Relaxed structures: Hf3Si2

In Hf3Si2, one Si atom in 12 was replaced by Co, Pb or Bi. All runs used one cell of 30 atoms, in which the atoms and the lattice relaxed.

Hf3Si2 (P4/mbm), relaxed in r2SCAN+rVV10:
{"group": "P4/mbm", "cell": {"a": 6.986, "c": 3.646}, "sites": [["Hf", "2a", 0, 0, 0], ["Hf", "4h", 0.1734, 0.6734, 0.5], ["Si", "4g", 0.1236, 0.3764, 0]]}

Co substituting for Si in Hf3Si2 (P4/mbm), 1 in 12, relaxed in r2SCAN:
{"group": "Amm2", "cell": {"a": 10.979, "b": 9.885, "c": 9.894}, "sites": [["Co", "2a", 0, 0, 0.878], ["Hf", "2b", 0.5, 0, 0.3277], ["Hf", "2b", 0.5, 0, 0.6719], ["Hf", "4c", 0.1648, 0, 0.6775], ["Hf", "4c", 0.1669, 0, 0.3245], ["Hf", "4d", 0, 0.2439, 0.7516], ["Hf", "4e", 0.5, 0.1745, 0], ["Hf", "8f", 0.1659, 0.1716, 0.9989], ["Hf", "8f", 0.3345, 0.2495, 0.2496], ["Si", "2a", 0, 0, 0.1216], ["Si", "4c", 0.3338, 0, 0.1234], ["Si", "4c", 0.3347, 0, 0.8764], ["Si", "4d", 0, 0.1234, 0.499], ["Si", "8f", 0.3323, 0.1238, 0.5005]]}

Co substituting for Si in Hf3Si2 (P4/mbm), 1 in 12, relaxed in PBEsol:
{"group": "Amm2", "cell": {"a": 10.868, "b": 9.836, "c": 9.845}, "sites": [["Co", "2a", 0, 0, 0.8787], ["Hf", "2b", 0.5, 0, 0.3272], ["Hf", "2b", 0.5, 0, 0.6723], ["Hf", "4c", 0.1647, 0, 0.6781], ["Hf", "4c", 0.1666, 0, 0.3242], ["Hf", "4d", 0, 0.2442, 0.7513], ["Hf", "4e", 0.5, 0.175, 0.0002], ["Hf", "8f", 0.1658, 0.1715, 0.9986], ["Hf", "8f", 0.3339, 0.2497, 0.2497], ["Si", "2a", 0, 0, 0.1217], ["Si", "4c", 0.3338, 0, 0.1237], ["Si", "4c", 0.3351, 0, 0.8763], ["Si", "4d", 0, 0.1235, 0.4989], ["Si", "8f", 0.3321, 0.1238, 0.5005]]}

Co substituting for Si in Hf3Si2 (P4/mbm), 1 in 12, relaxed in r2SCAN+rVV10:
{"group": "Amm2", "cell": {"a": 10.94, "b": 9.863, "c": 9.872}, "sites": [["Co", "2a", 0, 0, 0.878], ["Hf", "2b", 0.5, 0, 0.3276], ["Hf", "2b", 0.5, 0, 0.672], ["Hf", "4c", 0.1647, 0, 0.6776], ["Hf", "4c", 0.1669, 0, 0.3245], ["Hf", "4d", 0, 0.244, 0.7515], ["Hf", "4e", 0.5, 0.1746, 0], ["Hf", "8f", 0.1659, 0.1716, 0.9988], ["Hf", "8f", 0.3344, 0.2496, 0.2496], ["Si", "2a", 0, 0, 0.1216], ["Si", "4c", 0.3338, 0, 0.1234], ["Si", "4c", 0.3348, 0, 0.8764], ["Si", "4d", 0, 0.1234, 0.499], ["Si", "8f", 0.3323, 0.1237, 0.5005]]}

Co substituting for Si in Hf3Si2 (P4/mbm), 1 in 12, relaxed in HSE06:
{"group": "Amm2", "cell": {"a": 11.029, "b": 9.893, "c": 9.907}, "sites": [["Co", "2a", 0, 0, 0.8738], ["Hf", "2b", 0.5, 0, 0.3285], ["Hf", "2b", 0.5, 0, 0.6719], ["Hf", "4c", 0.1654, 0, 0.6763], ["Hf", "4c", 0.1675, 0, 0.3246], ["Hf", "4d", 0, 0.241, 0.7522], ["Hf", "4e", 0.5, 0.174, 0.0003], ["Hf", "8f", 0.1669, 0.1723, 0.0001], ["Hf", "8f", 0.3358, 0.2496, 0.2494], ["Si", "2a", 0, 0, 0.1212], ["Si", "4c", 0.3341, 0, 0.1241], ["Si", "4c", 0.3342, 0, 0.8766], ["Si", "4d", 0, 0.1241, 0.4982], ["Si", "8f", 0.3328, 0.124, 0.5005]]}

Pb substituting for Si in Hf3Si2 (P4/mbm), 1 in 12, relaxed in r2SCAN:
{"group": "Amm2", "cell": {"a": 11.04, "b": 9.986, "c": 9.992}, "sites": [["Hf", "2b", 0.5, 0, 0.3244], ["Hf", "2b", 0.5, 0, 0.6755], ["Hf", "4c", 0.1691, 0, 0.3286], ["Hf", "4c", 0.1751, 0, 0.6625], ["Hf", "4d", 0, 0.2423, 0.2471], ["Hf", "4e", 0.5, 0.1704, 0.9999], ["Hf", "8f", 0.1718, 0.1787, 0.0059], ["Hf", "8f", 0.3361, 0.2496, 0.7499], ["Pb", "2a", 0, 0, 0.8701], ["Si", "2a", 0, 0, 0.1342], ["Si", "4c", 0.3318, 0, 0.8764], ["Si", "4c", 0.3337, 0, 0.1241], ["Si", "4d", 0, 0.1246, 0.5005], ["Si", "8f", 0.3382, 0.124, 0.4985]]}

Pb substituting for Si in Hf3Si2 (P4/mbm), 1 in 12, relaxed in PBEsol:
{"group": "Amm2", "cell": {"a": 10.862, "b": 9.961, "c": 9.966}, "sites": [["Hf", "2b", 0.5, 0, 0.3234], ["Hf", "2b", 0.5, 0, 0.6764], ["Hf", "4c", 0.1691, 0, 0.3285], ["Hf", "4c", 0.1751, 0, 0.6626], ["Hf", "4d", 0, 0.2424, 0.2473], ["Hf", "4e", 0.5, 0.1706, 0.9998], ["Hf", "8f", 0.1715, 0.1796, 0.0062], ["Hf", "8f", 0.3357, 0.2496, 0.7499], ["Pb", "2a", 0, 0, 0.8702], ["Si", "2a", 0, 0, 0.134], ["Si", "4c", 0.3312, 0, 0.8762], ["Si", "4c", 0.3334, 0, 0.1242], ["Si", "4d", 0, 0.1247, 0.5005], ["Si", "8f", 0.3388, 0.1241, 0.4984]]}

Pb substituting for Si in Hf3Si2 (P4/mbm), 1 in 12, relaxed in r2SCAN+rVV10:
{"group": "Amm2", "cell": {"a": 10.987, "b": 9.968, "c": 9.974}, "sites": [["Hf", "2b", 0.5, 0, 0.3242], ["Hf", "2b", 0.5, 0, 0.6757], ["Hf", "4c", 0.169, 0, 0.3286], ["Hf", "4c", 0.175, 0, 0.6627], ["Hf", "4d", 0, 0.2425, 0.2472], ["Hf", "4e", 0.5, 0.1705, 0.9999], ["Hf", "8f", 0.1716, 0.1788, 0.0059], ["Hf", "8f", 0.336, 0.2496, 0.7499], ["Pb", "2a", 0, 0, 0.8701], ["Si", "2a", 0, 0, 0.1341], ["Si", "4c", 0.3316, 0, 0.8764], ["Si", "4c", 0.3336, 0, 0.1241], ["Si", "4d", 0, 0.1246, 0.5005], ["Si", "8f", 0.3382, 0.124, 0.4985]]}

Pb substituting for Si in Hf3Si2 (P4/mbm), 1 in 12, relaxed in HSE06:
{"group": "Amm2", "cell": {"a": 11.101, "b": 9.991, "c": 9.996}, "sites": [["Hf", "2b", 0.5, 0, 0.3252], ["Hf", "2b", 0.5, 0, 0.6748], ["Hf", "4c", 0.1691, 0, 0.3289], ["Hf", "4c", 0.1748, 0, 0.6625], ["Hf", "4d", 0, 0.2426, 0.247], ["Hf", "4e", 0.5, 0.1699, 0.9999], ["Hf", "8f", 0.1717, 0.178, 0.0058], ["Hf", "8f", 0.3367, 0.2497, 0.7499], ["Pb", "2a", 0, 0, 0.8704], ["Si", "2a", 0, 0, 0.1345], ["Si", "4c", 0.3319, 0, 0.8758], ["Si", "4c", 0.3338, 0, 0.1245], ["Si", "4d", 0, 0.125, 0.5004], ["Si", "8f", 0.3379, 0.1245, 0.4986]]}

Bi substituting for Si in Hf3Si2 (P4/mbm), 1 in 12, relaxed in r2SCAN:
{"group": "Amm2", "cell": {"a": 11.07, "b": 9.971, "c": 10.001}, "sites": [["Bi", "2a", 0, 0, 0.8696], ["Hf", "2b", 0.5, 0, 0.3248], ["Hf", "2b", 0.5, 0, 0.6747], ["Hf", "4c", 0.17, 0, 0.3293], ["Hf", "4c", 0.1762, 0, 0.6611], ["Hf", "4d", 0, 0.2422, 0.2463], ["Hf", "4e", 0.5, 0.1701, 0], ["Hf", "8f", 0.1724, 0.178, 0.0063], ["Hf", "8f", 0.3365, 0.2495, 0.75], ["Si", "2a", 0, 0, 0.1376], ["Si", "4c", 0.3324, 0, 0.8762], ["Si", "4c", 0.3342, 0, 0.1245], ["Si", "4d", 0, 0.1248, 0.4999], ["Si", "8f", 0.3384, 0.1243, 0.4983]]}

Bi substituting for Si in Hf3Si2 (P4/mbm), 1 in 12, relaxed in PBEsol:
{"group": "Amm2", "cell": {"a": 10.942, "b": 9.926, "c": 9.954}, "sites": [["Bi", "2a", 0, 0, 0.8696], ["Hf", "2b", 0.5, 0, 0.3241], ["Hf", "2b", 0.5, 0, 0.6756], ["Hf", "4c", 0.17, 0, 0.3291], ["Hf", "4c", 0.1761, 0, 0.6614], ["Hf", "4d", 0, 0.2422, 0.2464], ["Hf", "4e", 0.5, 0.1704, 0.9999], ["Hf", "8f", 0.1722, 0.1785, 0.0065], ["Hf", "8f", 0.3361, 0.2495, 0.7499], ["Si", "2a", 0, 0, 0.1373], ["Si", "4c", 0.332, 0, 0.8761], ["Si", "4c", 0.3341, 0, 0.1246], ["Si", "4d", 0, 0.1248, 0.4999], ["Si", "8f", 0.3387, 0.1244, 0.4982]]}

Bi substituting for Si in Hf3Si2 (P4/mbm), 1 in 12, relaxed in r2SCAN+rVV10:
{"group": "Amm2", "cell": {"a": 11.029, "b": 9.948, "c": 9.978}, "sites": [["Bi", "2a", 0, 0, 0.8696], ["Hf", "2b", 0.5, 0, 0.3247], ["Hf", "2b", 0.5, 0, 0.6749], ["Hf", "4c", 0.17, 0, 0.3292], ["Hf", "4c", 0.1761, 0, 0.6614], ["Hf", "4d", 0, 0.2423, 0.2464], ["Hf", "4e", 0.5, 0.1703, 0], ["Hf", "8f", 0.1723, 0.1781, 0.0063], ["Hf", "8f", 0.3364, 0.2494, 0.75], ["Si", "2a", 0, 0, 0.1374], ["Si", "4c", 0.3324, 0, 0.8762], ["Si", "4c", 0.3342, 0, 0.1244], ["Si", "4d", 0, 0.1247, 0.4999], ["Si", "8f", 0.3384, 0.1243, 0.4983]]}

Bi substituting for Si in Hf3Si2 (P4/mbm), 1 in 12, relaxed in HSE06:
{"group": "Amm2", "cell": {"a": 11.105, "b": 9.98, "c": 10.009}, "sites": [["Bi", "2a", 0, 0, 0.8698], ["Hf", "2b", 0.5, 0, 0.3253], ["Hf", "2b", 0.5, 0, 0.6742], ["Hf", "4c", 0.17, 0, 0.3294], ["Hf", "4c", 0.1758, 0, 0.6613], ["Hf", "4d", 0, 0.2426, 0.2463], ["Hf", "4e", 0.5, 0.1698, 0], ["Hf", "8f", 0.1723, 0.1774, 0.0061], ["Hf", "8f", 0.3369, 0.2495, 0.75], ["Si", "2a", 0, 0, 0.1379], ["Si", "4c", 0.3324, 0, 0.8757], ["Si", "4c", 0.3342, 0, 0.1249], ["Si", "4d", 0, 0.1253, 0.4998], ["Si", "8f", 0.3381, 0.1248, 0.4984]]}
